Relaxed structures: CsAuSe

In CsAuSe, every Au atom was replaced by In or Hg. Each began in the structure of CsAuSe, and the atoms and the lattice relaxed within its symmetry.

CsAuSe (Cmcm), relaxed in TPSS (VASP):
{"group": "Cmcm", "cell": {"a": 7.353, "b": 9.024, "c": 7.066}, "sites": [["Au", "4a", 0, 0, 0], ["Cs", "4c", 0, 0.3586, 0.75], ["Se", "4c", 0, 0.1886, 0.25]]}

CsInSe (Cmcm), unstable to distortion according to a learned potential, relaxed in PBEsol (VASP):
{"group": "Cmcm", "cell": {"a": 7.123, "b": 9.833, "c": 6.253}, "sites": [["Cs", "4c", 0, 0.3673, 0.75], ["In", "4a", 0, 0, 0], ["Se", "4c", 0, 0.2512, 0.25]]}

CsHgSe (Cmcm), unstable to distortion according to a learned potential, relaxed in PBEsol (VASP):
{"group": "Cmcm", "cell": {"a": 6.934, "b": 9.239, "c": 6.698}, "sites": [["Cs", "4c", 0, 0.3621, 0.75], ["Hg", "4a", 0, 0, 0], ["Se", "4c", 0, 0.2454, 0.25]]}

CsHgSe (Cmcm), unstable to distortion according to a learned potential, relaxed in TPSS (VASP):
{"group": "Cmcm", "cell": {"a": 7.129, "b": 9.473, "c": 6.966}, "sites": [["Cs", "4c", 0, 0.36, 0.75], ["Hg", "4a", 0, 0, 0], ["Se", "4c", 0, 0.2436, 0.25]]}

CsHgSe (Cmcm), held on the lattice of CsAuSe, relaxed in r2SCAN (VASP):
{"group": "Cmcm", "cell": {"a": 7.244, "b": 8.703, "c": 7.022}, "sites": [["Cs", "4c", 0, 0.3579, 0.75], ["Hg", "4a", 0, 0, 0], ["Se", "4c", 0, 0.2516, 0.25]]}

CsHgSe (Cmcm), held on the lattice of CsAuSe, relaxed in PBEsol (VASP):
{"group": "Cmcm", "cell": {"a": 7.14, "b": 8.612, "c": 6.901}, "sites": [["Cs", "4c", 0, 0.3588, 0.75], ["Hg", "4a", 0, 0, 0], ["Se", "4c", 0, 0.2516, 0.25]]}
